Relaxed structures: K2Na2SeTe

In K2Na2SeTe, one Te atom in 8 was replaced by S or As. All runs used one cell of 48 atoms, in which the atoms and the lattice relaxed.

K2Na2SeTe (P4mm), relaxed in SG4 (VASP):
{"group": "P4mm", "cell": {"a": 4.853, "c": 8.017}, "sites": [["K", "1a", 0, 0, 0.9986], ["K", "1b", 0.5, 0.5, 0.7026], ["Na", "2c", 0, 0.5, 0.3295], ["Se", "1b", 0.5, 0.5, 0.1202], ["Te", "1a", 0, 0, 0.5683]]}

K2Na2SeTe (P4mm), relaxed in r2SCAN+D3(BJ)-ATM (our DFT code):
{"group": "P4mm", "cell": {"a": 4.846, "c": 7.949}, "sites": [["K", "1a", 0, 0, 0.9998], ["K", "1b", 0.5, 0.5, 0.7034], ["Na", "2c", 0, 0.5, 0.3289], ["Se", "1b", 0.5, 0.5, 0.1211], ["Te", "1a", 0, 0, 0.5667]]}

K2Na2SeTe (P4mm), relaxed in r2SCANh (our DFT code):
{"group": "P4mm", "cell": {"a": 4.885, "c": 7.995}, "sites": [["K", "1a", 0, 0, 0.9994], ["K", "1b", 0.5, 0.5, 0.7032], ["Na", "2c", 0, 0.5, 0.3291], ["Se", "1b", 0.5, 0.5, 0.1225], ["Te", "1a", 0, 0, 0.5655]]}

S substituting for Te in K2Na2SeTe (P4mm), 1 in 8, relaxed in r2SCAN (our DFT code):
{"group": "I4mm", "cell": {"a": 13.762, "c": 15.88}, "sites": [["K", "2a", 0, 0, 0.5009], ["K", "2a", 0, 0, 0.9829], ["K", "4b", 0, 0.5, 0.4996], ["K", "8c", 0.2467, 0.2467, 0.5019], ["K", "8d", 0, 0.2449, 0.849], ["K", "8d", 0, 0.2502, 0.3526], ["Na", "8c", 0.1191, 0.1191, 0.6719], ["Na", "8c", 0.1241, 0.1241, 0.1624], ["Na", "16e", 0.1254, 0.3745, 0.6643], ["S", "2a", 0, 0, 0.7737], ["Se", "8d", 0, 0.2474, 0.5637], ["Se", "8d", 0, 0.2498, 0.0587], ["Te", "2a", 0, 0, 0.2837], ["Te", "4b", 0, 0.5, 0.2828], ["Te", "8c", 0.2495, 0.2495, 0.7836]]}

S substituting for Te in K2Na2SeTe (P4mm), 1 in 8, relaxed in PBEsol (our DFT code):
{"group": "I4mm", "cell": {"a": 13.622, "c": 15.868}, "sites": [["K", "2a", 0, 0, 0.5], ["K", "2a", 0, 0, 0.983], ["K", "4b", 0, 0.5, 0.4988], ["K", "8c", 0.2466, 0.2466, 0.501], ["K", "8d", 0, 0.2448, 0.8495], ["K", "8d", 0, 0.2502, 0.3528], ["Na", "8c", 0.1192, 0.1192, 0.6722], ["Na", "8c", 0.1241, 0.1241, 0.1625], ["Na", "16e", 0.1254, 0.3745, 0.6644], ["S", "2a", 0, 0, 0.7757], ["Se", "8d", 0, 0.2473, 0.5623], ["Se", "8d", 0, 0.2499, 0.0574], ["Te", "2a", 0, 0, 0.2848], ["Te", "4b", 0, 0.5, 0.2841], ["Te", "8c", 0.2497, 0.2497, 0.7849]]}

S substituting for Te in K2Na2SeTe (P4mm), 1 in 8, relaxed in SG4 (VASP):
{"group": "I4mm", "cell": {"a": 13.664, "c": 15.907}, "sites": [["K", "2a", 0, 0, 0.5003], ["K", "2a", 0, 0, 0.9835], ["K", "4b", 0, 0.5, 0.4992], ["K", "8c", 0.2465, 0.2465, 0.5014], ["K", "8d", 0, 0.2449, 0.8489], ["K", "8d", 0, 0.2502, 0.3522], ["Na", "8c", 0.1192, 0.1192, 0.6722], ["Na", "8c", 0.1241, 0.1241, 0.1625], ["Na", "16e", 0.1254, 0.3745, 0.6645], ["S", "2a", 0, 0, 0.7754], ["Se", "8d", 0, 0.2473, 0.5626], ["Se", "8d", 0, 0.2499, 0.0576], ["Te", "2a", 0, 0, 0.2848], ["Te", "4b", 0, 0.5, 0.284], ["Te", "8c", 0.2497, 0.2497, 0.7848]]}

S substituting for Te in K2Na2SeTe (P4mm), 1 in 8, relaxed in r2SCAN+D3(BJ)-ATM (our DFT code):
{"group": "I4mm", "cell": {"a": 13.638, "c": 15.773}, "sites": [["K", "2a", 0, 0, 0.501], ["K", "2a", 0, 0, 0.9833], ["K", "4b", 0, 0.5, 0.4998], ["K", "8c", 0.2469, 0.2469, 0.502], ["K", "8d", 0, 0.2442, 0.8488], ["K", "8d", 0, 0.2503, 0.3528], ["Na", "8c", 0.1192, 0.1192, 0.6718], ["Na", "8c", 0.1241, 0.1241, 0.1624], ["Na", "16e", 0.1254, 0.3746, 0.1642], ["S", "2a", 0, 0, 0.7744], ["Se", "8d", 0, 0.2474, 0.5632], ["Se", "8d", 0, 0.2497, 0.058], ["Te", "2a", 0, 0, 0.2842], ["Te", "4b", 0, 0.5, 0.2833], ["Te", "8c", 0.2496, 0.2496, 0.784]]}

S substituting for Te in K2Na2SeTe (P4mm), 1 in 8, relaxed in r2SCANh (our DFT code):
{"group": "I4mm", "cell": {"a": 13.748, "c": 15.859}, "sites": [["K", "2a", 0, 0, 0.5009], ["K", "2a", 0, 0, 0.983], ["K", "4b", 0, 0.5, 0.4996], ["K", "8c", 0.2467, 0.2467, 0.5019], ["K", "8d", 0, 0.2449, 0.8489], ["K", "8d", 0, 0.2502, 0.3525], ["Na", "8c", 0.1191, 0.1191, 0.6719], ["Na", "8c", 0.1241, 0.1241, 0.1624], ["Na", "16e", 0.1254, 0.3745, 0.6643], ["S", "2a", 0, 0, 0.7736], ["Se", "8d", 0, 0.2474, 0.5638], ["Se", "8d", 0, 0.2498, 0.0588], ["Te", "2a", 0, 0, 0.2836], ["Te", "4b", 0, 0.5, 0.2827], ["Te", "8c", 0.2495, 0.2495, 0.7835]]}

S substituting for Te in K2Na2SeTe (P4mm), 1 in 8, relaxed in HSE06 (VASP):
{"group": "I4mm", "cell": {"a": 13.77, "c": 15.937}, "sites": [["K", "2a", 0, 0, 0.5003], ["K", "2a", 0, 0, 0.9831], ["K", "4b", 0, 0.5, 0.4991], ["K", "8c", 0.2465, 0.2465, 0.5014], ["K", "8d", 0, 0.2453, 0.8493], ["K", "8d", 0, 0.2501, 0.3525], ["Na", "8c", 0.119, 0.119, 0.6722], ["Na", "8c", 0.1242, 0.1242, 0.1624], ["Na", "16e", 0.1253, 0.3744, 0.6644], ["S", "2a", 0, 0, 0.774], ["Se", "8d", 0, 0.2474, 0.5635], ["Se", "8d", 0, 0.2498, 0.0587], ["Te", "2a", 0, 0, 0.2836], ["Te", "4b", 0, 0.5, 0.2829], ["Te", "8c", 0.2495, 0.2495, 0.7838]]}

As substituting for Te in K2Na2SeTe (P4mm), 1 in 8, spin-polarized, relaxed in r2SCAN (our DFT code):
{"group": "I4mm", "cell": {"a": 13.769, "c": 16.039}, "sites": [["As", "2a", 0, 0, 0.7815], ["K", "2a", 0, 0, 0.4995], ["K", "2a", 0, 0, 0.9947], ["K", "4b", 0, 0.5, 0.4994], ["K", "8c", 0.2488, 0.2488, 0.5002], ["K", "8d", 0, 0.2471, 0.8524], ["K", "8d", 0, 0.2508, 0.3516], ["Na", "8c", 0.1217, 0.1217, 0.6657], ["Na", "8c", 0.125, 0.125, 0.1639], ["Na", "16e", 0.1245, 0.3745, 0.6645], ["Se", "8d", 0, 0.2498, 0.5606], ["Se", "8d", 0, 0.2503, 0.0613], ["Te", "2a", 0, 0, 0.2832], ["Te", "4b", 0, 0.5, 0.2832], ["Te", "8c", 0.2486, 0.2486, 0.783]]}

As substituting for Te in K2Na2SeTe (P4mm), 1 in 8, spin-polarized, relaxed in PBEsol (our DFT code):
{"group": "I4mm", "cell": {"a": 13.623, "c": 16.034}, "sites": [["As", "2a", 0, 0, 0.7832], ["K", "2a", 0, 0, 0.4989], ["K", "2a", 0, 0, 0.9937], ["K", "4b", 0, 0.5, 0.4986], ["K", "8c", 0.2487, 0.2487, 0.4995], ["K", "8d", 0, 0.2468, 0.8527], ["K", "8d", 0, 0.2509, 0.352], ["Na", "8c", 0.1215, 0.1215, 0.6661], ["Na", "8c", 0.125, 0.125, 0.1639], ["Na", "16e", 0.1244, 0.3744, 0.6647], ["Se", "8d", 0, 0.2498, 0.5592], ["Se", "8d", 0, 0.2504, 0.06], ["Te", "2a", 0, 0, 0.2846], ["Te", "4b", 0, 0.5, 0.2846], ["Te", "8c", 0.2487, 0.2487, 0.7844]]}

As substituting for Te in K2Na2SeTe (P4mm), 1 in 8, spin-polarized, relaxed in r2SCAN+D3(BJ)-ATM (our DFT code):
{"group": "I4mm", "cell": {"a": 13.643, "c": 15.931}, "sites": [["As", "2a", 0, 0, 0.782], ["K", "2a", 0, 0, 0.4997], ["K", "2a", 0, 0, 0.9948], ["K", "4b", 0, 0.5, 0.4996], ["K", "8c", 0.2489, 0.2489, 0.5004], ["K", "8d", 0, 0.2468, 0.8523], ["K", "8d", 0, 0.2508, 0.3518], ["Na", "8c", 0.1216, 0.1216, 0.6656], ["Na", "8c", 0.125, 0.125, 0.1639], ["Na", "16e", 0.1245, 0.3745, 0.6644], ["Se", "8d", 0, 0.2498, 0.56], ["Se", "8d", 0, 0.2503, 0.0606], ["Te", "2a", 0, 0, 0.2838], ["Te", "4b", 0, 0.5, 0.2837], ["Te", "8c", 0.2486, 0.2486, 0.7835]]}

As substituting for Te in K2Na2SeTe (P4mm), 1 in 8, spin-polarized, relaxed in HSE06 (VASP):
{"group": "I4mm", "cell": {"a": 13.783, "c": 16.089}, "sites": [["As", "2a", 0, 0, 0.7822], ["K", "2a", 0, 0, 0.4986], ["K", "2a", 0, 0, 0.995], ["K", "4b", 0, 0.5, 0.4991], ["K", "8c", 0.2488, 0.2488, 0.4997], ["K", "8d", 0, 0.2478, 0.8526], ["K", "8d", 0, 0.2506, 0.3515], ["Na", "8c", 0.1219, 0.1219, 0.6653], ["Na", "8c", 0.1251, 0.1251, 0.1642], ["Na", "16e", 0.1245, 0.3744, 0.6647], ["Se", "8d", 0, 0.2497, 0.5606], ["Se", "8d", 0, 0.2504, 0.0613], ["Te", "2a", 0, 0, 0.2832], ["Te", "4b", 0, 0.5, 0.2834], ["Te", "8c", 0.2484, 0.2484, 0.7832]]}
